Relaxed structures: Zr3TiPt4Pd8

In Zr3TiPt4Pd8, every Ti atom was replaced by Sc, Hf or Ta. Each began in the structure of Zr3TiPt4Pd8, and the atoms and the lattice relaxed within its symmetry.

Zr3TiPt4Pd8 (I4/mmm), relaxed in GAM (VASP):
{"group": "I4/mmm", "cell": {"a": 8.027, "c": 8.174}, "sites": [["Pd", "16n", 0, 0.2484, 0.2491], ["Pt", "8h", 0.2471, 0.2471, 0], ["Ti", "2a", 0, 0, 0], ["Zr", "2b", 0, 0, 0.5], ["Zr", "4c", 0, 0.5, 0]]}

Zr3ScPt4Pd8 (I4/mmm), relaxed in PBEsol (our DFT code):
{"group": "I4/mmm", "cell": {"a": 7.913, "c": 7.985}, "sites": [["Pd", "16n", 0, 0.2501, 0.2496], ["Pt", "8h", 0.2495, 0.2495, 0.5], ["Sc", "2a", 0, 0, 0], ["Zr", "2b", 0, 0, 0.5], ["Zr", "4c", 0, 0.5, 0]]}

Zr3ScPt4Pd8 (I4/mmm), relaxed in GAM (VASP):
{"group": "I4/mmm", "cell": {"a": 8.071, "c": 8.203}, "sites": [["Pd", "16n", 0, 0.2502, 0.2498], ["Pt", "8h", 0.2493, 0.2493, 0.5], ["Sc", "2a", 0, 0, 0], ["Zr", "2b", 0, 0, 0.5], ["Zr", "4c", 0, 0.5, 0]]}

Zr3ScPt4Pd8 (I4/mmm), relaxed in HSE06 (our DFT code):
{"group": "I4/mmm", "cell": {"a": 7.944, "c": 8.05}, "sites": [["Pd", "16n", 0, 0.2504, 0.2496], ["Pt", "8h", 0.249, 0.249, 0.5], ["Sc", "2a", 0, 0, 0], ["Zr", "2b", 0, 0, 0.5], ["Zr", "4c", 0, 0.5, 0]]}

HfZr3Pt4Pd8 (I4/mmm), relaxed in PBEsol (our DFT code):
{"group": "I4/mmm", "cell": {"a": 7.912, "c": 8.022}, "sites": [["Hf", "2a", 0, 0, 0], ["Pd", "16n", 0, 0.2498, 0.2499], ["Pt", "8h", 0.2496, 0.2496, 0], ["Zr", "2b", 0, 0, 0.5], ["Zr", "4c", 0, 0.5, 0]]}

HfZr3Pt4Pd8 (I4/mmm), relaxed in GAM (VASP):
{"group": "I4/mmm", "cell": {"a": 8.068, "c": 8.209}, "sites": [["Hf", "2a", 0, 0, 0], ["Pd", "16n", 0, 0.2496, 0.2498], ["Pt", "8h", 0.2493, 0.2493, 0], ["Zr", "2b", 0, 0, 0.5], ["Zr", "4c", 0, 0.5, 0]]}

HfZr3Pt4Pd8 (I4/mmm), relaxed in HSE06 (our DFT code):
{"group": "I4/mmm", "cell": {"a": 7.947, "c": 8.072}, "sites": [["Hf", "2a", 0, 0, 0], ["Pd", "16n", 0, 0.2499, 0.25], ["Pt", "8h", 0.2497, 0.2497, 0], ["Zr", "2b", 0, 0, 0.5], ["Zr", "4c", 0, 0.5, 0]]}

Zr3TaPt4Pd8 (I4/mmm), relaxed in PBEsol (our DFT code):
{"group": "I4/mmm", "cell": {"a": 7.883, "c": 8.027}, "sites": [["Pd", "16n", 0, 0.2481, 0.2491], ["Pt", "8h", 0.2465, 0.2465, 0], ["Ta", "2a", 0, 0, 0], ["Zr", "2b", 0, 0, 0.5], ["Zr", "4c", 0, 0.5, 0]]}

Zr3TaPt4Pd8 (I4/mmm), relaxed in GAM (VASP):
{"group": "I4/mmm", "cell": {"a": 8.033, "c": 8.215}, "sites": [["Pd", "16n", 0, 0.2482, 0.2492], ["Pt", "8h", 0.2462, 0.2462, 0], ["Ta", "2a", 0, 0, 0], ["Zr", "2b", 0, 0, 0.5], ["Zr", "4c", 0, 0.5, 0]]}

Zr3TaPt4Pd8 (I4/mmm), relaxed in HSE06 (our DFT code):
{"group": "I4/mmm", "cell": {"a": 7.91, "c": 8.08}, "sites": [["Pd", "16n", 0, 0.2481, 0.2494], ["Pt", "8h", 0.2459, 0.2459, 0], ["Ta", "2a", 0, 0, 0], ["Zr", "2b", 0, 0, 0.5], ["Zr", "4c", 0, 0.5, 0]]}
